Relaxed structures: Cr2TaNbC4

In Cr2TaNbC4, one Nb atom in 4 was replaced by Zr, Hf or W. All runs used one cell of 32 atoms, in which the atoms and the lattice relaxed.

Cr2TaNbC4 (R-3m), spin-polarized, relaxed in HSE06 (doubtful):
{"group": "R-3m", "cell": {"a": 3.116, "c": 29.112}, "sites": [["C", "6c", 0, 0, 0.1235], ["C", "6c", 0, 0, 0.3762], ["Cr", "6c", 0, 0, 0.2497], ["Nb", "3b", 0, 0, 0.5], ["Ta", "3a", 0, 0, 0]]}

Zr substituting for Nb in Cr2TaNbC4 (R-3m), 1 in 4, spin-polarized, relaxed in PBEsol:
{"group": "R-3m", "cell": {"a": 6.159, "c": 28.71}, "sites": [["C", "6c", 0, 0, 0.1218], ["C", "6c", 0, 0, 0.3784], ["C", "18h", 0.0004, 0.5002, 0.1224], ["C", "18h", 0.0069, 0.5034, 0.3795], ["Cr", "6c", 0, 0, 0.2506], ["Cr", "18h", 0.0044, 0.5022, 0.2494], ["Nb", "9e", 0, 0.5, 0], ["Ta", "3b", 0, 0, 0.5], ["Ta", "9d", 0, 0.5, 0.5], ["Zr", "3a", 0, 0, 0]]}

Zr substituting for Nb in Cr2TaNbC4 (R-3m), 1 in 4, spin-polarized, relaxed in HSE06 (doubtful):
{"group": "R-3m", "cell": {"a": 6.254, "c": 29.17}, "sites": [["C", "6c", 0, 0, 0.1238], ["C", "6c", 0, 0, 0.3767], ["C", "18h", 0.0006, 0.5003, 0.1241], ["C", "18h", 0.0078, 0.5039, 0.3774], ["Cr", "6c", 0, 0, 0.25], ["Cr", "18h", 0.0016, 0.5008, 0.25], ["Nb", "9e", 0, 0.5, 0], ["Ta", "3b", 0, 0, 0.5], ["Ta", "9d", 0, 0.5, 0.5], ["Zr", "3a", 0, 0, 0]]}

Hf substituting for Nb in Cr2TaNbC4 (R-3m), 1 in 4, spin-polarized, relaxed in PBEsol:
{"group": "R-3m", "cell": {"a": 6.109, "c": 28.842}, "sites": [["C", "6c", 0, 0, 0.12], ["C", "6c", 0, 0, 0.3762], ["C", "18h", 0.0014, 0.5007, 0.8773], ["C", "18h", 0.0034, 0.5017, 0.38], ["Cr", "6c", 0, 0, 0.252], ["Cr", "18h", 0.0332, 0.5166, 0.249], ["Hf", "3a", 0, 0, 0], ["Nb", "9e", 0, 0.5, 0], ["Ta", "3b", 0, 0, 0.5], ["Ta", "9d", 0, 0.5, 0.5]]}

Hf substituting for Nb in Cr2TaNbC4 (R-3m), 1 in 4, spin-polarized, relaxed in HSE06 (doubtful):
{"group": "R-3m", "cell": {"a": 6.249, "c": 29.159}, "sites": [["C", "6c", 0, 0, 0.1238], ["C", "6c", 0, 0, 0.3767], ["C", "18h", 0.0005, 0.5002, 0.1241], ["C", "18h", 0.0064, 0.5032, 0.3772], ["Cr", "6c", 0, 0, 0.2501], ["Cr", "18h", 0.0012, 0.5006, 0.25], ["Hf", "3a", 0, 0, 0], ["Nb", "9e", 0, 0.5, 0], ["Ta", "3b", 0, 0, 0.5], ["Ta", "9d", 0, 0.5, 0.5]]}

W substituting for Nb in Cr2TaNbC4 (R-3m), 1 in 4, spin-polarized, relaxed in PBEsol:
{"group": "R-3m", "cell": {"a": 6.133, "c": 28.593}, "sites": [["C", "6c", 0, 0, 0.1221], ["C", "6c", 0, 0, 0.3788], ["C", "18h", 0.0003, 0.5002, 0.8783], ["C", "18h", 0.0043, 0.5022, 0.622], ["Cr", "6c", 0, 0, 0.2493], ["Cr", "18h", 0.0046, 0.5023, 0.749], ["Nb", "9e", 0, 0.5, 0], ["Ta", "3b", 0, 0, 0.5], ["Ta", "9d", 0, 0.5, 0.5], ["W", "3a", 0, 0, 0]]}

W substituting for Nb in Cr2TaNbC4 (R-3m), 1 in 4, spin-polarized, relaxed in HSE06 (doubtful):
{"group": "R-3m", "cell": {"a": 6.215, "c": 29.111}, "sites": [["C", "6c", 0, 0, 0.1238], ["C", "6c", 0, 0, 0.3764], ["C", "18h", 0.0002, 0.5001, 0.8763], ["C", "18h", 0.0053, 0.5026, 0.624], ["Cr", "6c", 0, 0, 0.2507], ["Cr", "18h", 0.0008, 0.5004, 0.7496], ["Nb", "9e", 0, 0.5, 0], ["Ta", "3b", 0, 0, 0.5], ["Ta", "9d", 0, 0.5, 0.5], ["W", "3a", 0, 0, 0]]}
